Trigonal CuAg2In from first principles

CuAg2In was built from AuAg2In (P3m1; itself made from Ag by substitution) by replacing Au by Cu.

Structure relaxed by PBE in the program Quantum ESPRESSO. Relaxed separately: the machine-learned potential PET-OMat-S.

Computing times, on virtual CPUs of a shared server
Method | k-points | One run
PBE (Quantum ESPRESSO) | 13×13×4 | 74 s on 6 CPUs
r2SCAN (GPAW) | 13×13×4 | not given
PET-OMat-S | n/a | under 1 s on 1 CPU
One run is the wall time to compute the 4-atom cell from scratch, at fixed geometry with those k-points, plus any analysis of its bands, orbitals and charges, which differs between methods.

A machine-learned potential finds that this structure, once disturbed, distorts and gains at least 9 meV per atom. The density of states is a broadened average over interpolated bands, and can be 20% or more from the value at the Fermi level itself. In a related crystal, the density of states at E_F and mean Fermi velocity still moved on a denser k-mesh. The Fermi velocity is from interpolated bands, which at times puts it 10 to 20% too low.

The crystal is trigonal (P3m1). Its primitive cell in POSCAR format:
CuAg2In
1.0
0 -2.6469 1.5282
0 2.6469 1.5282
-8.9198 0 0
Ag In Cu
2 1 1
Direct
0.6667 0.3333 0.1196
0 0 0.8594
0 0 0.3911
0.6667 0.3333 0.6299

Property | Method and value
Formation energy (eV/atom) | PBE gives 0.116, PET-OMat-S gives 0.111
Volume per atom (Å³) | PBE gives 18.04, PET-OMat-S gives 18.15
Bulk modulus (GPa) | PET-OMat-S gives 73
Density of states at E_F (states/eV per atom) | PBE gives 0.32
Mean Fermi velocity (10⁵ m/s) | PBE gives 8.6

It has no band gap in PBE.

At 0 K, PET-OMat-S finds a vibration that is very soft or unstable. In PBE it is unstable against its elements.